YGaN2 (Pmc21)

YGaN2 was built from InGaN2 (Pmc21; itself made from InN by substitution) by replacing In by Y.

The geometry is from PBEsol (VASP, 520 eV cutoff) under symmetry constraints. Single-point runs followed with the hybrid HSE06@PBE (GPAW) and r2SCAN (VASP). Values from the machine-learned potential PET-OMAD-S+D3(BJ) follow a separate relaxation.

Computing times, on virtual CPUs of a shared server
Method | k-points | One run
PBEsol (VASP) | 8×4×5 | not given
r2SCAN (VASP) | 8×4×5 | not given
HSE06@PBE (GPAW) | 4×3×3 | 2.2 min on 2 CPUs
PET-OMAD-S+D3(BJ) | n/a | under 1 s on 1 CPU
One run is the wall time to compute the 8-atom cell from scratch, at fixed geometry with those k-points, plus any analysis of its bands, orbitals and charges, which differs between methods.

The HSE06@PBE k-mesh misses a band edge, which was reached by a step of 0.08 eV along the PBEsol bands.

The crystal is orthorhombic (Pmc21). Its primitive cell in POSCAR format:
YGaN2
1.0
3.5003 0 0
0 6.2822 0
0 0 5.167
N Ga Y
4 2 2
Direct
0.5 0.1254 0.1329
0 0.3214 0.5754
0 0.6786 0.0754
0.5 0.8746 0.6329
0.5 0.1612 0.5058
0.5 0.8388 0.0058
0 0.3146 0.0259
0 0.6854 0.5259

Y has 4 N at 2.19 to 2.33 Å; Ga has 4 N at 1.92 to 2.05 Å.

At 0 K, PET-OMAD-S+D3(BJ) finds no imaginary vibration in a supercell of 32 atoms.

Band gap (eV): PBEsol gives 1.19, HSE06@PBE gives 2.30, r2SCAN gives 1.61
Formation energy (eV/atom): PBEsol gives −1.038, PET-OMAD-S+D3(BJ) gives −1.108
Volume per atom (Å³): PBEsol gives 14.20, PET-OMAD-S+D3(BJ) gives 13.93
Bulk modulus (GPa): PET-OMAD-S+D3(BJ) gives 138
Harmonic-mean electron mass (m_e): PBEsol gives 0.240, r2SCAN gives 0.250
Harmonic-mean hole mass (m_e): PBEsol gives 1.03, r2SCAN gives 1.05

In PBEsol the gap is indirect; the valence edge is mainly N p.